Crystal record: Sc4Ga2CN (P-3m1)

The starting structure is a calculated one from the Open Quantum Materials Database.

PBEsol: plane-wave DFT (our DFT code), gave the structure
PET-MAD-S 1.6: machine-learned potential, relaxed for itself

Computing times, on virtual CPUs of a shared AMD EPYC server
Method | k-points | One run
PBEsol (our DFT code) | 14×14×3 | 38 s on 1 CPU
r2SCAN (our DFT code) | 14×14×3 | 57 s on 1 CPU
mBEEF (VASP) | 14×14×3 | not given
HSE06 (our DFT code) | 11×11×3 | 42 s on 6 CPUs
PET-MAD-S 1.6 | n/a | under 1 s on 1 CPU
One run is the wall time to compute the 8-atom cell from scratch, at fixed geometry with those k-points, plus any analysis of its bands, orbitals and charges, which differs between methods.

The formation energy's elemental references include diamond-cubic C. The resistivity is only the part that phonons cause in a perfect, ordered crystal, by the Boltzmann equation with harmonic phonons and no thermal expansion. In tests, half of 74 compounds measured 1.1 to 2 times r2SCAN's value, or 1.2 to 2.1 times PBEsol's, in part from their defects. A quarter measured more, carbides often several times as much, and a few about a third less than was computed. With a mean free path under about 3 nm a real metal's resistivity begins to saturate. That is left out, and may be why PBEsol puts titanium's and vanadium's about 25% high. The mean over directions is the inverse of the mean conductivity, and is near a polycrystal's value.

The crystal is trigonal (P-3m1). Its primitive cell in extended XYZ format, in Å:
8
Lattice="3.2268 0 0 -1.6134 2.7945 0 0 0 14.242" pbc="T T T"
C 0 0 0
N 0 0 7.121
Sc 0 1.863 1.241
Sc 1.613 0.931 13.001
Sc 0 1.863 5.905
Sc 1.613 0.931 8.337
Ga 0 1.863 10.63
Ga 1.613 0.931 3.612

At 0 K, PBEsol finds no imaginary vibration in a supercell of 400 atoms, though PET-MAD-S 1.6 finds it unstable, with imaginary vibration in a supercell of 32 atoms (down to 57i cm⁻¹).

Property | Method and value
Formation energy (eV/atom) | PBEsol gives −0.938, PET-MAD-S 1.6 gives −1.007
Volume per atom (Å³) | PBEsol gives 16.05, PET-MAD-S 1.6 gives 16.35
Resistivity from phonons at 300 K (mean over directions), in μΩ cm | PBEsol gives 92.6
Bulk modulus (GPa) | PBEsol gives 104, PET-MAD-S 1.6 gives 92

It has no band gap in PBEsol, and the states at the Fermi level are mainly Sc d and Ga p. It has none in HSE06 either.